Tetragonal GaAl4 from first principles

GaAl4 was modelled from InAl4 (Fmmm; itself made from Al by substitution) by replacing In by Ga.

Method
Structure relaxed by PBE in the program VASP. Relaxed separately: the machine-learned potential MACE-MPA-0.

Computing times, on virtual CPUs of a shared server
Method | k-points | One run
PBE (VASP) | 12×12×12 | 73 s on 1 CPU
r2SCAN (VASP) | 12×12×12 | 5.5 min on 1 CPU
MACE-MPA-0 | n/a | under 1 s on 1 CPU
One run is the wall time to compute the 5-atom cell from scratch, at fixed geometry with those k-points, plus any analysis of its bands, orbitals and charges, which differs between methods.

The density of states is a broadened average over interpolated bands, and can be 20% or more from the value at the Fermi level itself. In a related crystal, the density of states at E_F still moved on a denser k-mesh.

Properties
Property | PBE | MACE-MPA-0
Formation energy (eV/atom) | 0.008 | 0.006
Volume per atom (Å³) | 16.81 | 16.73
Bulk modulus (GPa) | n/a | 77
Density of states at E_F (states/eV per atom) | 0.40 | n/a

It has no band gap in PBE, and the states at the Fermi level are mainly Al p, Al s and Ga p.

Stability
At 0 K, MACE-MPA-0 finds no imaginary vibration in a supercell of 80 atoms.

Structure
The crystal is tetragonal (I4/mmm). Its primitive cell in JSON:
{"lattice_angstrom": [[2.0495, -2.0495, 0.0], [-2.0495, -2.0495, 0.0], [0.0, -2.0495, -10.0039]], "species": ["Al", "Al", "Al", "Al", "Ga"], "fractional": [[0.7007, 0.7007, 0.5986], [0.2993, 0.2993, 0.4014], [0.8978, 0.8978, 0.2043], [0.1022, 0.1022, 0.7957], [0.5, 0.5, 0.0]]}